Relaxed structures: Cr2AlC

In Cr2AlC, one Al atom in 8 was replaced by Re or Ir. All runs used one cell of 32 atoms, in which the atoms and the lattice relaxed.

Cr2AlC (P63/mmc), relaxed in r2SCAN+rVV10:
{"group": "P6_3/mmc", "cell": {"a": 2.816, "c": 12.615}, "sites": [["Al", "2c", "1/3", "2/3", 0.25], ["C", "2a", 0, 0, 0], ["Cr", "4f", "1/3", "2/3", 0.5848]]}

Re substituting for Al in Cr2AlC (P63/mmc), 1 in 8, spin-polarized, relaxed in r2SCAN (doubtful):
{"group": "P-6m2", "cell": {"a": 5.677, "c": 12.83}, "sites": [["Al", "1f", "2/3", "1/3", 0.5], ["Al", "3j", 0.0025, 0.5013, 0], ["Al", "3k", 0.1674, 0.3348, 0.5], ["C", "2h", "1/3", "2/3", 0.251], ["C", "6n", 0.3353, 0.1677, 0.253], ["Cr", "2g", 0, 0, 0.3372], ["Cr", "2i", "2/3", "1/3", 0.1639], ["Cr", "6n", 0.1644, 0.3288, 0.1654], ["Cr", "6n", 0.5001, 0.0002, 0.3343], ["Re", "1a", 0, 0, 0]]}

Re substituting for Al in Cr2AlC (P63/mmc), 1 in 8, spin-polarized, relaxed in PBEsol:
{"group": "P-6m2", "cell": {"a": 5.604, "c": 12.682}, "sites": [["Al", "1f", "2/3", "1/3", 0.5], ["Al", "3j", 0.0002, 0.5001, 0], ["Al", "3k", 0.1668, 0.3336, 0.5], ["C", "2h", "1/3", "2/3", 0.2496], ["C", "6n", 0.335, 0.1675, 0.2512], ["Cr", "2g", 0, 0, 0.335], ["Cr", "2i", "2/3", "1/3", 0.1668], ["Cr", "6n", 0.0017, 0.5009, 0.3346], ["Cr", "6n", 0.1639, 0.3278, 0.1663], ["Re", "1a", 0, 0, 0]]}

Re substituting for Al in Cr2AlC (P63/mmc), 1 in 8, spin-polarized, relaxed in r2SCAN+rVV10 (doubtful):
{"group": "P-6m2", "cell": {"a": 5.66, "c": 12.803}, "sites": [["Al", "1f", "2/3", "1/3", 0.5], ["Al", "3j", 0.0023, 0.5012, 0], ["Al", "3k", 0.1674, 0.3347, 0.5], ["C", "2h", "1/3", "2/3", 0.251], ["C", "6n", 0.3353, 0.1676, 0.2527], ["Cr", "2g", 0, 0, 0.3372], ["Cr", "2i", "2/3", "1/3", 0.1637], ["Cr", "6n", 0.1645, 0.329, 0.1651], ["Cr", "6n", 0.5002, 0.0004, 0.3346], ["Re", "1a", 0, 0, 0]]}

Ir substituting for Al in Cr2AlC (P63/mmc), 1 in 8, spin-polarized, relaxed in r2SCAN:
{"group": "P-6m2", "cell": {"a": 5.65, "c": 12.85}, "sites": [["Al", "1f", "2/3", "1/3", 0.5], ["Al", "3j", 0.5027, 0.0053, 0], ["Al", "3k", 0.1665, 0.3329, 0.5], ["C", "2h", "1/3", "2/3", 0.2512], ["C", "6n", 0.3347, 0.1673, 0.2524], ["Cr", "2g", 0, 0, 0.3357], ["Cr", "2i", "2/3", "1/3", 0.1691], ["Cr", "6n", 0.0012, 0.5006, 0.3364], ["Cr", "6n", 0.1654, 0.3309, 0.1681], ["Ir", "1a", 0, 0, 0]]}

Ir substituting for Al in Cr2AlC (P63/mmc), 1 in 8, spin-polarized, relaxed in PBEsol:
{"group": "P-6m2", "cell": {"a": 5.598, "c": 12.735}, "sites": [["Al", "1f", "2/3", "1/3", 0.5], ["Al", "3j", 0.5023, 0.0045, 0], ["Al", "3k", 0.1669, 0.3339, 0.5], ["C", "2h", "1/3", "2/3", 0.2494], ["C", "6n", 0.3346, 0.1673, 0.2522], ["Cr", "2g", 0, 0, 0.336], ["Cr", "2i", "2/3", "1/3", 0.1688], ["Cr", "6n", 0.002, 0.501, 0.3353], ["Cr", "6n", 0.164, 0.3281, 0.1684], ["Ir", "1a", 0, 0, 0]]}
